Relaxed structures: CoB

Biaxial strain was applied to CoB in the (100) plane. Positive strain is tensile. The atoms and the rest of the lattice relaxed, so that the only stress is the imposed one.

CoB (Pnma), relaxed in TM (VASP):
{"group": "Pnma", "cell": {"a": 5.104, "b": 3.037, "c": 3.892}, "sites": [["B", "4c", 0.033, 0.25, 0.6255], ["Co", "4c", 0.1768, 0.25, 0.1275]]}

CoB (Pnma), -0.75% biaxial strain in the (100) plane, relaxed in r2SCAN (VASP):
{"group": "Pnma", "cell": {"a": 5.16, "b": 3.022, "c": 3.856}, "sites": [["B", "4c", 0.0321, 0.25, 0.6254], ["Co", "4c", 0.1778, 0.25, 0.1265]]}

CoB (Pnma), -0.75% biaxial strain in the (100) plane, relaxed in PBEsol (VASP):
{"group": "Pnma", "cell": {"a": 5.12, "b": 3.027, "c": 3.855}, "sites": [["B", "4c", 0.0324, 0.25, 0.6265], ["Co", "4c", 0.1772, 0.25, 0.1274]]}

CoB (Pnma), +0.75% biaxial strain in the (100) plane, relaxed in r2SCAN (VASP):
{"group": "Pnma", "cell": {"a": 5.076, "b": 3.067, "c": 3.915}, "sites": [["B", "4c", 0.0324, 0.25, 0.6251], ["Co", "4c", 0.1765, 0.25, 0.1286]]}

CoB (Pnma), +0.75% biaxial strain in the (100) plane, relaxed in PBEsol (VASP):
{"group": "Pnma", "cell": {"a": 5.039, "b": 3.072, "c": 3.913}, "sites": [["B", "4c", 0.0329, 0.25, 0.6264], ["Co", "4c", 0.176, 0.25, 0.1293]]}

CoB (Pnma), +1.5% biaxial strain in the (100) plane, relaxed in r2SCAN (VASP):
{"group": "Pnma", "cell": {"a": 5.04, "b": 3.09, "c": 3.944}, "sites": [["B", "4c", 0.0327, 0.25, 0.6249], ["Co", "4c", 0.1761, 0.25, 0.1294]]}

CoB (Pnma), +1.5% biaxial strain in the (100) plane, relaxed in PBEsol (VASP):
{"group": "Pnma", "cell": {"a": 5.002, "b": 3.095, "c": 3.942}, "sites": [["B", "4c", 0.0332, 0.25, 0.6263], ["Co", "4c", 0.1755, 0.25, 0.13]]}

CoB (Pnma), +1.5% biaxial strain in the (100) plane, relaxed in TM (VASP):
{"group": "Pnma", "cell": {"a": 5.025, "b": 3.082, "c": 3.951}, "sites": [["B", "4c", 0.0336, 0.25, 0.6253], ["Co", "4c", 0.1756, 0.25, 0.1293]]}

CoB (Pnma), +1.5% biaxial strain in the (100) plane, other dimensions held, relaxed in r2SCAN (VASP):
{"group": "Pnma", "cell": {"a": 5.116, "b": 3.09, "c": 3.944}, "sites": [["B", "4c", 0.0321, 0.25, 0.6243], ["Co", "4c", 0.1768, 0.25, 0.1286]]}

CoB (Pnma), +1.5% biaxial strain in the (100) plane, other dimensions held, relaxed in PBEsol (VASP):
{"group": "Pnma", "cell": {"a": 5.078, "b": 3.095, "c": 3.942}, "sites": [["B", "4c", 0.0326, 0.25, 0.6257], ["Co", "4c", 0.1762, 0.25, 0.1293]]}
